Relaxed structures: Al5P4Sb

In Al5P4Sb, every Al atom was replaced by Ga or In. Each began in the structure of Al5P4Sb, and the atoms and the lattice relaxed within its symmetry.

Ga5P4Sb (R3m), relaxed in PBEsol (VASP):
{"group": "R3m", "cell": {"a": 3.936, "c": 48.383}, "sites": [["Ga", "3a", 0, 0, 0.2026], ["Ga", "3a", 0, 0, 0.3944], ["Ga", "3a", 0, 0, 0.6], ["Ga", "3a", 0, 0, 0.8051], ["Ga", "3a", 0, 0, 0.9974], ["P", "3a", 0, 0, 0.1537], ["P", "3a", 0, 0, 0.3462], ["P", "3a", 0, 0, 0.5512], ["P", "3a", 0, 0, 0.9487], ["Sb", "3a", 0, 0, 0.7506]]}

In5P4Sb (R3m), relaxed in r2SCAN (VASP):
{"group": "R3m", "cell": {"a": 4.262, "c": 52.432}, "sites": [["In", "3a", 0, 0, 0.2024], ["In", "3a", 0, 0, 0.3949], ["In", "3a", 0, 0, 0.6], ["In", "3a", 0, 0, 0.8047], ["In", "3a", 0, 0, 0.9976], ["P", "3a", 0, 0, 0.1534], ["P", "3a", 0, 0, 0.3464], ["P", "3a", 0, 0, 0.5511], ["P", "3a", 0, 0, 0.9487], ["Sb", "3a", 0, 0, 0.7508]]}

Ga5P4Sb (R3m), held on the lattice of Al5P4Sb, relaxed in r2SCAN (VASP):
{"group": "R3m", "cell": {"a": 3.963, "c": 48.754}, "sites": [["Ga", "3a", 0, 0, 0.2024], ["Ga", "3a", 0, 0, 0.3947], ["Ga", "3a", 0, 0, 0.6], ["Ga", "3a", 0, 0, 0.8048], ["Ga", "3a", 0, 0, 0.9976], ["P", "3a", 0, 0, 0.1537], ["P", "3a", 0, 0, 0.3464], ["P", "3a", 0, 0, 0.5513], ["P", "3a", 0, 0, 0.9488], ["Sb", "3a", 0, 0, 0.7504]]}

Ga5P4Sb (R3m), held on the lattice of Al5P4Sb, relaxed in PBEsol (VASP):
{"group": "R3m", "cell": {"a": 3.955, "c": 48.757}, "sites": [["Ga", "3a", 0, 0, 0.0026], ["Ga", "3a", 0, 0, 0.1949], ["Ga", "3a", 0, 0, 0.4001], ["Ga", "3a", 0, 0, 0.6056], ["Ga", "3a", 0, 0, 0.7975], ["P", "3a", 0, 0, 0.0513], ["P", "3a", 0, 0, 0.4487], ["P", "3a", 0, 0, 0.6537], ["P", "3a", 0, 0, 0.8462], ["Sb", "3a", 0, 0, 0.2494]]}
